Relaxed structures: TiIn3O6

A uniaxial stress strained TiIn3O6 along [11-20]. Positive strain is tensile. The atoms and the rest of the lattice relaxed, so that the only stress is the imposed one.

TiIn3O6 (R3), +1.2% uniaxial strain along [11-20], spin-polarized, relaxed in PBEsol:
10
Lattice="2.7592 -1.5613 4.737 -0.0016 3.1403 4.7437 -2.7622 -1.5613 4.7388" pbc="T T T"
Ti 0 -0.004 2.07
In 0.002 0.011 5.168
O -1.027 -1.763 5.941
O 2.07 0.026 5.932
O -1.052 1.765 5.943
O 1.207 -1.53 8.235
O -1.959 -0.239 8.24
O 0.757 1.798 8.24
In -0.01 0.001 9.085
In -0.011 0.023 12.243

TiIn3O6 (R3), +2.4% uniaxial strain along [11-20], spin-polarized, relaxed in PBEsol:
10
Lattice="2.7919 -1.5484 4.7164 -0.0021 3.1305 4.7288 -2.795 -1.5477 4.7184" pbc="T T T"
Ti 0 -0.008 2.059
In 0.006 0.021 5.151
O -1.042 -1.745 5.92
O 2.093 0.033 5.904
O -1.063 1.766 5.922
O 1.231 -1.513 8.201
O -1.983 -0.225 8.209
O 0.768 1.795 8.21
In -0.018 0.003 9.042
In -0.018 0.046 12.199

TiIn3O6 (R3), +3.6% uniaxial strain along [11-20], spin-polarized, relaxed in PBEsol:
10
Lattice="2.8245 -1.5347 4.6962 -0.0013 3.1227 4.7146 -2.8278 -1.5352 4.698" pbc="T T T"
Ti 0 -0.011 2.047
In 0.009 0.03 5.135
O -1.06 -1.729 5.896
O 2.12 0.042 5.877
O -1.069 1.767 5.903
O 1.254 -1.494 8.166
O -2.006 -0.211 8.179
O 0.779 1.794 8.183
In -0.025 0.006 8.999
In -0.024 0.07 12.159

TiIn3O6 (R3), +3.6% uniaxial strain along [11-20], other dimensions held, spin-polarized, relaxed in PBEsol:
10
Lattice="2.8262 -1.575 4.7607 0 3.15 4.7607 -2.8262 -1.575 4.7607" pbc="T T T"
Ti 0.002 -0.012 2.063
In 0.006 0.007 5.173
O -1.063 -1.772 5.989
O 2.128 0.008 5.965
O -1.052 1.774 5.981
O 1.246 -1.552 8.276
O -2.011 -0.243 8.283
O 0.781 1.793 8.279
In -0.02 -0.02 9.104
In -0.016 0.016 12.298
